Relaxed structures: Ca2CdSbBi

One point defect at a time was put into Ca2CdSbBi: Cd vacancy; Sb-on-Cd antisite. The perfect cell has 30 atoms. Its lattice was held, and the atoms relaxed.

Ca2CdSbBi (started in Cmc21), relaxed in rev-vdW-DF2 (CP2K):
{"group": "Cc", "cell": {"a": 4.702, "b": 17.862, "c": 7.283, "beta": 90.0}, "sites": [["Bi", "4a", 0, 0.1819, 0.192], ["Ca", "4a", 0.4999, 0.3063, 0.1924], ["Ca", "4a", 0.5, 0.4797, 0.5008], ["Cd", "4a", 0.0001, 0.4004, 0.8279], ["Sb", "4a", 0.4999, 0.0669, 0.7241]]}

A neutral Cd vacancy in Ca2CdSbBi (Cmc21), 30-atom cell, relaxed in r2SCAN (our DFT code):
29
Lattice="-4.68 0 7.3413 -7.0199 -8.8797 0 7.0199 -8.8797 0" pbc="T T T"
Ca -2.282 -9.233 0.033
Ca 2.273 -9.197 0.039
Ca 0.008 -0.329 0.054
Cd -4.65 -7.22 1.277
Cd 4.675 -7.176 1.29
Cd -0.018 -7.104 1.306
Sb -4.666 -10.101 2.031
Ca 2.32 -12.352 2.115
Sb -0.01 -10.051 2.115
Sb 4.666 -10.068 2.074
Bi 0.019 -14.667 2.221
Bi 2.354 -5.717 2.249
Ca 0.003 -3.459 2.204
Ca -2.33 -12.349 2.28
Bi -2.37 -5.738 2.291
Ca 2.336 -8.578 3.731
Ca -6.866 -8.698 3.802
Ca -2.49 -8.681 3.812
Cd -0.043 -10.628 4.993
Cd -2.31 -1.751 4.957
Bi -6.83 -11.897 5.599
Bi -2.514 -11.923 5.688
Sb -9.338 -7.695 5.727
Sb -0.014 -7.698 5.754
Sb -4.686 -7.538 5.806
Bi -4.682 -3.157 5.804
Ca -4.682 -14.301 5.87
Ca -7.081 -5.361 5.912
Ca -2.271 -5.351 5.885

A neutral Cd vacancy in Ca2CdSbBi (Cmc21), 30-atom cell, relaxed in PBEsol (our DFT code):
29
Lattice="-4.6679 0 7.1634 -7.0018 -8.733 0 7.0018 -8.733 0" pbc="T T T"
Ca -2.286 -9 0.046
Ca 2.277 -8.996 0.043
Ca 0.008 -0.314 0.045
Cd -4.657 -7.103 1.267
Cd 4.671 -7.065 1.281
Cd -0.007 -6.985 1.299
Ca 2.311 -12.15 2.05
Sb -4.655 -9.97 1.97
Sb -0.008 -9.897 2.034
Sb 4.66 -9.935 1.999
Ca -2.307 -12.145 2.085
Ca -0.004 -3.421 2.127
Bi 0.016 -14.414 2.223
Bi 2.358 -5.614 2.239
Bi -2.369 -5.644 2.268
Ca 2.337 -8.489 3.644
Ca -6.854 -8.591 3.709
Ca -2.481 -8.578 3.722
Cd -0.051 -10.459 4.905
Cd -2.29 -1.734 4.878
Bi -6.765 -11.684 5.493
Bi -2.573 -11.689 5.491
Sb -9.316 -7.551 5.554
Sb -0.011 -7.553 5.578
Sb -4.674 -7.374 5.627
Bi -4.671 -3.145 5.64
Ca -4.666 -14.085 5.777
Ca -7.098 -5.25 5.787
Ca -2.24 -5.251 5.791

A neutral Cd vacancy in Ca2CdSbBi (Cmc21), 30-atom cell, relaxed in rev-vdW-DF2 (CP2K):
29
Lattice="-4.7015 0 7.2833 -7.0523 -8.9309 0 7.0523 -8.9309 0" pbc="T T T"
Ca -2.311 -9.234 0.027
Ca 2.287 -9.221 0.02
Ca 0.024 -0.349 0.028
Cd -4.689 -7.241 1.271
Cd 4.714 -7.21 1.292
Cd -0.017 -7.113 1.3
Sb -4.687 -10.183 2.02
Sb 4.691 -10.164 2.009
Ca -2.333 -12.411 2.131
Ca 2.328 -12.417 2.061
Sb -0.007 -10.125 2.052
Ca 0.005 -3.486 2.184
Bi 0.018 -14.708 2.301
Bi 2.375 -5.721 2.307
Bi -2.388 -5.741 2.352
Ca 2.352 -8.654 3.678
Ca -6.91 -8.761 3.753
Ca -2.49 -8.748 3.765
Cd -2.314 -1.811 4.928
Cd -0.043 -10.73 4.969
Bi -6.795 -11.966 5.616
Bi -2.615 -11.967 5.609
Sb -9.386 -7.72 5.631
Sb -0.006 -7.728 5.662
Sb -4.71 -7.556 5.707
Bi -4.703 -3.247 5.807
Ca -4.699 -14.421 5.887
Ca -7.16 -5.377 5.886
Ca -2.247 -5.381 5.902

A neutral Sb-on-Cd antisite in Ca2CdSbBi (Cmc21), 30-atom cell, relaxed in r2SCAN (our DFT code):
30
Lattice="-4.68 0 7.3413 -7.0199 -8.8797 0 7.0199 -8.8797 0" pbc="T T T"
Ca 2.28 -9.208 0.039
Ca -0.008 -0.257 0.007
Cd -4.611 -7.078 1.194
Cd 4.655 -7.151 1.275
Cd -0.008 -7.107 1.312
Sb -4.644 -10.041 1.922
Ca 0.048 -3.452 1.94
Bi 0.016 -14.581 2.103
Sb 4.723 -10.064 2.085
Sb -0.015 -10.039 2.107
Bi -2.329 -5.635 2.235
Ca -2.337 -12.355 2.337
Ca 2.329 -12.312 2.331
Bi 2.345 -5.706 2.255
Ca -6.896 -8.477 3.687
Ca -2.432 -8.5 3.706
Ca 2.363 -8.545 3.713
Sb -4.858 -11.084 4.807
Cd -2.248 -1.72 4.945
Cd -0.04 -10.53 4.966
Sb -9.297 -7.693 5.713
Sb -0.04 -7.679 5.744
Ca -4.695 -14.337 5.84
Sb -4.682 -7.522 5.794
Bi -4.686 -3.084 5.805
Ca -2.45 -5.456 5.867
Ca -6.945 -5.417 5.95
Bi -2.263 -12.095 6.005
Bi -7.231 -12.237 6.244
Ca -6.885 -9.267 7.296

A neutral Sb-on-Cd antisite in Ca2CdSbBi (Cmc21), 30-atom cell, relaxed in PBEsol (our DFT code):
30
Lattice="-4.6679 0 7.1634 -7.0018 -8.733 0 7.0018 -8.733 0" pbc="T T T"
Ca 2.275 -9.05 0.011
Ca -0.016 -0.226 0.003
Cd -4.614 -6.982 1.199
Cd 4.633 -7.027 1.249
Cd -0.007 -6.997 1.265
Sb -4.642 -9.92 1.847
Sb -0.015 -9.905 2.008
Sb 4.683 -9.909 1.983
Ca 0.01 -3.387 2.048
Bi 0.01 -14.326 2.071
Bi 2.328 -5.574 2.187
Bi -2.327 -5.545 2.186
Ca -2.322 -12.155 2.298
Ca 2.328 -12.113 2.293
Ca -6.927 -8.375 3.582
Ca -2.396 -8.386 3.598
Ca 2.342 -8.414 3.606
Sb -4.744 -10.838 4.725
Cd -2.286 -1.674 4.826
Cd -0.022 -10.375 4.857
Sb -9.288 -7.533 5.543
Sb -0.039 -7.523 5.56
Sb -4.671 -7.401 5.582
Ca -4.677 -14.09 5.711
Bi -4.664 -3.052 5.713
Ca -2.445 -5.367 5.783
Ca -6.903 -5.34 5.796
Bi -2.199 -11.954 5.914
Bi -7.191 -12.014 6.005
Ca -6.9 -9.071 7.123

A neutral Sb-on-Cd antisite in Ca2CdSbBi (Cmc21), 30-atom cell, relaxed in rev-vdW-DF2 (CP2K):
30
Lattice="-4.7015 0 7.2833 -7.0523 -8.9309 0 7.0523 -8.9309 0" pbc="T T T"
Ca 2.298 -9.244 0.003
Cd -4.621 -7.084 1.179
Cd 4.678 -7.164 1.26
Cd 0.003 -7.137 1.273
Sb -4.657 -10.074 1.887
Ca 0.082 -3.445 1.915
Sb -0.008 -10.121 2.031
Sb 4.756 -10.144 2.006
Bi 0.014 -14.604 2.145
Bi -2.313 -5.605 2.238
Ca 2.348 -12.366 2.317
Bi 2.354 -5.702 2.296
Ca -2.36 -12.396 2.482
Ca -6.953 -8.522 3.599
Ca -2.406 -8.532 3.608
Ca 2.381 -8.612 3.65
Sb -5 -11.185 4.86
Cd -0.064 -10.607 4.931
Cd -2.187 -1.792 4.901
Sb -9.338 -7.721 5.604
Sb -0.034 -7.695 5.642
Sb -4.703 -7.596 5.658
Ca -4.717 -14.439 5.834
Ca -2.482 -5.506 5.765
Bi -4.703 -3.127 5.773
Ca -6.976 -5.456 5.857
Bi -2.297 -12.193 6.058
Bi -7.303 -12.411 6.418
Ca -6.919 -9.331 7.198
Ca -4.693 -0.252 7.251
